Crystal record: Ir7Ga (Fm-3m)

This crystal was built from Rh7Ga (Fm-3m) by replacing Rh by Ir.

Our DFT code relaxed the cell in r2SCAN, with our DFT code's soft PAW datasets, plane waves to 500 eV, Gaussian smearing of 0.1 eV. That geometry also served for PBEsol+SOC (VASP). A copy was also relaxed with PBEsol (our DFT code).

Computing times, on virtual CPUs of a shared AMD EPYC server
Method | k-points | One run
r2SCAN (our DFT code) | 9×9×9 | 29 s on 1 CPU
PBEsol (our DFT code) | 9×9×9 | 21 s on 1 CPU
PBEsol+SOC (VASP) | 9×9×9 | not given
OFR2 (VASP) | 9×9×9 | not given
r2SCAN+SOC (our DFT code) | 9×9×9 | 76 s on 1 CPU
HSE06 (our DFT code) | 7×7×7 | 28 s on 8 CPUs
HSEsol (our DFT code) | 7×7×7 | 29 s on 8 CPUs
RPA@r2SCAN (VASP) | n/a | not given
One run is the wall time to compute the 8-atom cell from scratch, at fixed geometry with those k-points, plus any analysis of its bands, orbitals and charges, which differs between methods. The RPA's time for a cell covers about twenty starts of its program, on the primitive cell and several k-meshes, which count as one run.

The resistivity is only the part that phonons cause in a perfect, ordered crystal, by the Boltzmann equation with harmonic phonons and no thermal expansion. In tests, half of 74 compounds measured 1.1 to 2 times r2SCAN's value, or 1.2 to 2.1 times PBEsol's, in part from their defects. A quarter measured more, carbides often several times as much, and a few about a third less than was computed. Spin-orbit coupling is left out, and can matter with Ir: in tests with Ta, W, Re, Ir and Pt, leaving it out put the resistivity 4 to 36% low. The density of states is a broadened average over interpolated bands, and can be 20% or more from the value at the Fermi level itself.

The crystal is cubic (Fm-3m). Its primitive cell in POSCAR format:
Ir7Ga
1.0
0 3.8415 3.8415
3.8415 0 3.8415
3.8415 3.8415 0
Ga Ir
1 7
Direct
0.5 0.5 0.5
0 0 0
0.5 0 0
0.5 0 0.5
0 0.5 0.5
0 0.5 0
0.5 0.5 0
0 0 0.5

At 0 K, r2SCAN finds no imaginary vibration in a supercell of 64 atoms. The RPA's numerical error is about 5 meV per atom in a crystal with a clear gap and 15 in one without, or at times three times that, so it doesn't resolve smaller differences. In RPA@r2SCAN (VASP), at the r2SCAN geometry, this crystal's formation energy from the elements is −0.103 eV/atom.

Property | r2SCAN | PBEsol | PBEsol+SOC
Formation energy (eV/atom) | −0.085 | −0.071 | n/a
Volume per atom (Å³) | 14.17 | 14.03 | n/a
Resistivity from phonons at 300 K (mean over directions), in μΩ cm | 9.2 | 9.3 | n/a
Bulk modulus (GPa) | n/a | 350 | n/a
Density of states at E_F (states/eV per atom) | 0.75 | 0.81 | 0.87
Shear modulus (GPa) | n/a | 192 | n/a

It has no band gap in r2SCAN, and the states at the Fermi level are mainly Ir d. It has none in HSE06 or HSEsol either.